Relaxed structures: Pb2ZrTiO6

The crystal structure of Pb2ZrTiO6 was changed from P4/mmm to I4mm or Pmmm. The composition was held, and the atoms and the lattice relaxed within each structure's symmetry.

Pb2ZrTiO6 (P4/mmm), started as P4/mmm, unstable to distortion according to a learned potential, relaxed in LAK (VASP):
{"group": "P4/mmm", "cell": {"a": 4.1, "c": 8.138}, "sites": [["O", "2e", 0, 0.5, 0.5], ["O", "2f", 0, 0.5, 0], ["O", "2h", 0.5, 0.5, 0.2371], ["Pb", "2g", 0, 0, 0.2357], ["Ti", "1c", 0.5, 0.5, 0], ["Zr", "1d", 0.5, 0.5, 0.5]]}

Pb2ZrTiO6 (I4mm), relaxed in LAK (VASP):
{"group": "I4mm", "cell": {"a": 5.7, "c": 8.688}, "sites": [["O", "2a", 0, 0, 0.0423], ["O", "2a", 0, 0, 0.5589], ["O", "8c", 0.2429, 0.2429, 0.8097], ["Pb", "4b", 0, 0.5, 0.4865], ["Ti", "2a", 0, 0, 0.7674], ["Zr", "2a", 0, 0, 0.2635]]}
